Relaxed structures: HfZrO4

One point defect at a time was put into HfZrO4: O vacancy (next to 2 Zr); Zr vacancy; Hf vacancy. The perfect cell has 24 atoms. Its lattice was held, and the atoms relaxed.

A neutral O vacancy (next to 2 Zr) in HfZrO4 (P-4m2), 24-atom cell, relaxed in PBE (Quantum ESPRESSO):
23
Lattice="0 7.2096 0 -7.2096 0 0 3.6048 3.6048 5.2623" pbc="T T T"
Zr 0 3.621 0.026
Zr 0 7.194 0.026
O -5.416 3.619 1.022
O -1.794 3.619 1.022
O -5.416 7.196 1.022
O -1.794 7.196 1.022
O -3.605 1.802 1.629
O -3.605 5.407 1.609
O 0 5.407 1.607
O 0 1.802 1.685
Hf -5.384 1.802 2.617
Hf -1.825 1.802 2.617
Hf -1.78 5.407 2.642
Hf 1.78 5.407 2.642
O -1.716 3.579 3.644
O 1.716 3.579 3.644
O -1.716 7.235 3.644
O 1.716 7.235 3.644
O -3.605 5.407 4.24
O 0 5.407 4.228
O -3.605 9.012 4.228
Zr 0 7.261 5.229
Zr 0 10.763 5.229
